Relaxed structures: YCo9Si2

In YCo9Si2, one Si atom in 4 was replaced by Al, Zn or As. All runs used one cell of 24 atoms, in which the atoms and the lattice relaxed.

YCo9Si2 (I41/amd), spin-polarized, relaxed in r2SCAN:
{"group": "I4_1/amd", "origin": 2, "cell": {"a": 9.534, "c": 6.445}, "sites": [["Co", "4b", 0, 0.25, 0.375], ["Co", "32i", 0.1216, 0.0421, 0.1901], ["Si", "8d", 0, 0, 0.5], ["Y", "4a", 0, 0.25, 0.875]]}

Al substituting for Si in YCo9Si2 (I41/amd), 1 in 4, spin-polarized, relaxed in r2SCAN:
{"group": "C2/m", "cell": {"a": 11.389, "b": 9.595, "c": 6.43, "beta": 122.84}, "sites": [["Al", "2c", 0, 0, 0.5], ["Co", "4i", 0.25, 0, 0.8782], ["Co", "8j", 0.0427, 0.1226, 0.8598], ["Co", "8j", 0.0442, 0.3791, 0.7325], ["Co", "8j", 0.1267, 0.2954, 0.1855], ["Co", "8j", 0.1315, 0.2144, 0.5654], ["Si", "2b", 0, 0.5, 0], ["Si", "4e", 0.25, 0.25, 0], ["Y", "4i", 0.2489, 0, 0.3768]]}

Al substituting for Si in YCo9Si2 (I41/amd), 1 in 4, spin-polarized, relaxed in PBEsol:
{"group": "C2/m", "cell": {"a": 11.343, "b": 9.559, "c": 6.225, "beta": 122.87}, "sites": [["Al", "2c", 0, 0, 0.5], ["Co", "4i", 0.2489, 0.5, 0.1184], ["Co", "8j", 0.0444, 0.3766, 0.7272], ["Co", "8j", 0.0448, 0.1254, 0.865], ["Co", "8j", 0.1265, 0.296, 0.1919], ["Co", "8j", 0.128, 0.2113, 0.5582], ["Si", "2b", 0, 0.5, 0], ["Si", "4e", 0.25, 0.25, 0], ["Y", "4i", 0.2491, 0, 0.376]]}

Zn substituting for Si in YCo9Si2 (I41/amd), 1 in 4, spin-polarized, relaxed in r2SCAN:
{"group": "C2/m", "cell": {"a": 11.364, "b": 9.676, "c": 6.325, "beta": 122.19}, "sites": [["Co", "4i", 0.2482, 0, 0.8828], ["Co", "8j", 0.0447, 0.123, 0.8642], ["Co", "8j", 0.0462, 0.3792, 0.7298], ["Co", "8j", 0.1257, 0.2969, 0.1851], ["Co", "8j", 0.1328, 0.2154, 0.5598], ["Si", "2b", 0, 0.5, 0], ["Si", "4e", 0.25, 0.25, 0], ["Y", "4i", 0.2482, 0, 0.3789], ["Zn", "2c", 0, 0, 0.5]]}

Zn substituting for Si in YCo9Si2 (I41/amd), 1 in 4, spin-polarized, relaxed in PBEsol:
{"group": "C2/m", "cell": {"a": 11.321, "b": 9.578, "c": 6.224, "beta": 122.74}, "sites": [["Co", "4i", 0.2496, 0.5, 0.1165], ["Co", "8j", 0.0447, 0.3767, 0.7274], ["Co", "8j", 0.0453, 0.1253, 0.8652], ["Co", "8j", 0.1264, 0.2961, 0.1909], ["Co", "8j", 0.1281, 0.2121, 0.5571], ["Si", "2b", 0, 0.5, 0], ["Si", "4e", 0.25, 0.25, 0], ["Y", "4i", 0.2486, 0, 0.3766], ["Zn", "2c", 0, 0, 0.5]]}

As substituting for Si in YCo9Si2 (I41/amd), 1 in 4, spin-polarized, relaxed in r2SCAN:
{"group": "C2/m", "cell": {"a": 11.426, "b": 9.616, "c": 6.4, "beta": 122.8}, "sites": [["As", "2c", 0, 0, 0.5], ["Co", "4i", 0.2472, 0.5, 0.1197], ["Co", "8j", 0.0427, 0.1232, 0.858], ["Co", "8j", 0.0439, 0.3791, 0.7311], ["Co", "8j", 0.1261, 0.2947, 0.1855], ["Co", "8j", 0.1324, 0.2127, 0.5659], ["Si", "2b", 0, 0.5, 0], ["Si", "4e", 0.25, 0.25, 0], ["Y", "4i", 0.249, 0, 0.3751]]}

As substituting for Si in YCo9Si2 (I41/amd), 1 in 4, spin-polarized, relaxed in PBEsol:
{"group": "C2/m", "cell": {"a": 11.382, "b": 9.556, "c": 6.204, "beta": 123.0}, "sites": [["As", "2c", 0, 0, 0.5], ["Co", "4i", 0.2473, 0.5, 0.121], ["Co", "8j", 0.044, 0.3767, 0.7276], ["Co", "8j", 0.0445, 0.125, 0.8634], ["Co", "8j", 0.1258, 0.2943, 0.192], ["Co", "8j", 0.128, 0.2087, 0.56], ["Si", "2b", 0, 0.5, 0], ["Si", "4e", 0.25, 0.25, 0], ["Y", "4i", 0.2492, 0.5, 0.6258]]}
